Tetragonal AsGaO3 from first principles

AsGaO3 was modelled from BiGaO3 (P4mm) by replacing Bi by As.

VASP relaxed the cell in HSE06+D3, with PBE PAW potentials (O, Ga_d, As), a 520 eV cutoff, Gaussian smearing of 0.02 eV, 25% exact exchange screened at 0.2 1/Å, and energies, forces and stresses corrected to twice the k-points along each axis by r2SCAN's change. That geometry also served for RPA@r2SCAN (VASP). A copy was also relaxed with r2SCAN+D3(BJ) (VASP).

Computing times, on virtual CPUs of a shared Intel Xeon server
Method | k-points | One run
HSE06+D3 (VASP) | 5×5×4 | not given
r2SCAN+D3(BJ) (VASP) | 7×7×5 | not given
MS2 (GPAW) | 7×7×5 | 70 s on 2 CPUs
TASK (VASP) | 7×7×5 | not given
DD-RSH-CAM (VASP) | 4×4×3 | not given
RPA@r2SCAN (VASP) | n/a | not given
HSE06+BSE (VASP) | 7×7×6 | not given
One run is the wall time to compute the 5-atom cell from scratch, at fixed geometry with those k-points, plus any analysis of its bands, orbitals and charges, which differs between methods. One run of DD-RSH-CAM (VASP) leaves out the run for its permittivity. Semilocal runs correct the energies, forces and stresses of HSE06+D3 (VASP) for a coarse k-mesh, and a single run's time leaves them out. The time of a method with +BSE in its name includes its semilocal bands and screening, but not the run whose gap it borrows. The RPA's time for a cell covers about twenty starts of its program, on the primitive cell and several k-meshes, which count as one run.

A machine-learned potential finds that this structure, once disturbed, distorts and gains at least 223 meV per atom. The RPA's numerical error is about 5 meV per atom in a crystal with a clear gap and 15 in one without, or at times three times that, so it doesn't resolve smaller differences. HSE06+D3 (VASP): In tests on layered crystals, this functional mostly had a layer's own lattice within 1%, but put the layers 2 to 3% too far apart. The HSE06+D3 k-mesh is coarse, which can put its gap about 0.05 eV off.

Property | Method and value
Band gap (eV) | HSE06+D3 gives 1.75, r2SCAN+D3(BJ) gives 1.01
Formation energy (eV/atom) | r2SCAN+D3(BJ) gives −1.355, RPA@r2SCAN gives −1.357
Volume per atom (Å³) | HSE06+D3 gives 11.52, r2SCAN+D3(BJ) gives 11.59
Harmonic-mean electron mass (m_e) | HSE06+D3 gives 0.330, r2SCAN+D3(BJ) gives 0.322
Harmonic-mean hole mass (m_e) | HSE06+D3 gives 0.90, r2SCAN+D3(BJ) gives 1.00

In HSE06+D3 the gap is indirect; the conduction edge is mainly As p. Excitons were added by the Bethe-Salpeter equation (HSE06+BSE, in VASP), on r2SCAN bands moved rigidly to the gap of HSE06+D3. The equation's k-mesh and limited bands can put its refractive index 5% off, or 10% near the absorption edge. HSE06's gap is often 1 to 3 eV too narrow in a wide-gap crystal, and about 1 eV in a thin film, which puts the excitons too low by as much, and an index up to 15% too high. In HSE06+BSE, the mean refractive index at 589 nm is 2.69.

At 0 K, rev-vdW-DF2 in the program VASP finds it unstable, with imaginary vibration at the zone centre (down to 206i cm⁻¹).

The crystal is tetragonal (P4mm). Its primitive cell in fractional coordinates:
a, b, c = 3.483, 3.483, 4.748 Å; α, β, γ = 90°, 90°, 90°
O 0.5 0.5 0.833
O 0.5 0 0.2789
O 0 0.5 0.2789
Ga 0.5 0.5 0.4627
As 0 0 0.0478